Relaxed structures: Cs2AgAuI3Cl3

The Ag and Au atoms of Cs2AgAuI3Cl3 were arranged in different patterns on the sites that they share. All patterns used one cell of 20 atoms with 4 of these sites, and the atoms and the lattice relaxed.

Cs2AgAuI3Cl3 (Amm2), Amm2 order with 33% unlike pairs, relaxed in PBE (VASP):
{"group": "Amm2", "cell": {"a": 11.614, "b": 11.399, "c": 11.671}, "sites": [["Ag", "2b", 0.5, 0, 0.5122], ["Ag", "2b", 0.5, 0, 0.9892], ["Au", "2a", 0, 0, 0.0066], ["Au", "2a", 0, 0, 0.4919], ["Cl", "2a", 0, 0, 0.2892], ["Cl", "2b", 0.5, 0, 0.7835], ["Cl", "4c", 0.2006, 0, 0.0098], ["Cl", "4c", 0.2954, 0, 0.513], ["Cs", "8f", 0.2494, 0.2488, 0.7426], ["I", "2a", 0, 0, 0.7176], ["I", "2b", 0.5, 0, 0.2188], ["I", "4d", 0, 0.2413, 0.4936], ["I", "4e", 0.5, 0.246, 0.9939]]}
